Computed properties of PbCd2Te3 (Pmn21)

The starting structure is that of CdTe (F-43m), with 1/3 of the Cd replaced by Pb in one ordered arrangement.

We optimised the atoms and lattice with plane-wave HSE06 in our DFT code, keeping the symmetry. We then ran r2SCAN+rVV10 (our DFT code) on the result. For comparison we relaxed it with r2SCAN (our DFT code).

Computing times, on virtual CPUs of a shared AMD EPYC server
Method | k-points | One run
HSE06 (our DFT code) | 6×2×4 | 3.4 min on 6 CPUs
HSE06 (VASP) | 5×2×3 | not given
r2SCAN (our DFT code) | 6×2×4 | 2.1 min on 2 CPUs
r2SCAN+rVV10 (our DFT code) | 6×2×4 | 1.9 min on 2 CPUs
SCAN+rVV10 (VASP) | 6×2×4 | not given
HSE12s (our DFT code) | 3×1×2 | 75 s on 2 CPUs
G0W0@r2SCAN (VASP) | 3×1×2 | not given
One run is the wall time to compute the 12-atom cell from scratch, at fixed geometry with those k-points, plus any analysis of its bands, orbitals and charges, which differs between methods. Semilocal runs correct the energies, forces and stresses of HSE06 (VASP) for a coarse k-mesh, and a single run's time leaves them out.

Spin-orbit coupling is left out of the properties listed below, though the crystal holds Pb and Te.

Band gap (eV): HSE06 gives 1.83, r2SCAN gives 1.55, r2SCAN+rVV10 gives 1.49
Formation energy (eV/atom): HSE06 gives −0.487, r2SCAN gives −0.476
Volume per atom (Å³): HSE06 gives 38.79, r2SCAN gives 38.42
Harmonic-mean electron mass (m_e): r2SCAN gives 0.429
Harmonic-mean hole mass (m_e): r2SCAN gives 0.46
Highest TO phonon at Γ (cm⁻¹): r2SCAN gives 155

In HSE06 the gap is indirect. PBEsol in our DFT code disagrees on the formation energy, giving −0.291 eV/atom. The machine-learned potential PET-OMAD-S+D3(BJ) has no result, as it relaxes the parent to another structure.

At 0 K, PBEsol in our DFT code finds almost no stiffness against one strain.

The crystal is orthorhombic (Pmn21). Its primitive cell in fractional coordinates:
a, b, c = 4.601, 15.815, 6.398 Å; α, β, γ = 90°, 90°, 90°
Cd 0 0.2258 0.005
Cd 0.5 0.0731 0.5017
Cd 0 0.9269 0.0017
Cd 0.5 0.7742 0.505
Te 0.5 0.6166 0.7215
Te 0 0.3834 0.2215
Te 0.5 0.2234 0.7431
Te 0 0.0758 0.2466
Te 0.5 0.9242 0.7466
Te 0 0.7766 0.2431
Pb 0 0.6008 0.032
Pb 0.5 0.3992 0.532

Cd has 4 Te at 2.82 to 2.85 Å.